Relaxed structures: TiSi

Shear strain was applied to TiSi between [100] and [010]. The strain is the decrease of the right angle between them, in hundredths of a radian. Only the atoms relaxed in the strained cells.

TiSi (Pnma), +1.2% shear strain between [100] and [010], relaxed in PBE (VASP):
{"group": "P2_1/c", "cell": {"a": 3.647, "b": 5.006, "c": 6.534, "beta": 90.69}, "sites": [["Si", "4e", 0.2497, 0.6458, 0.956], ["Ti", "4e", 0.2503, 0.1287, 0.8238]]}

TiSi (Pnma), +2.4% shear strain between [100] and [010], relaxed in PBE (VASP):
{"group": "P2_1/c", "cell": {"a": 3.647, "b": 5.006, "c": 6.534, "beta": 91.38}, "sites": [["Si", "4e", 0.2494, 0.6457, 0.956], ["Ti", "4e", 0.2508, 0.1286, 0.8239]]}

TiSi (Pnma), +3.6% shear strain between [100] and [010], relaxed in PBE (VASP):
{"group": "P2_1/c", "cell": {"a": 3.647, "b": 5.006, "c": 6.535, "beta": 92.06}, "sites": [["Si", "4e", 0.249, 0.6456, 0.956], ["Ti", "4e", 0.2511, 0.1284, 0.824]]}
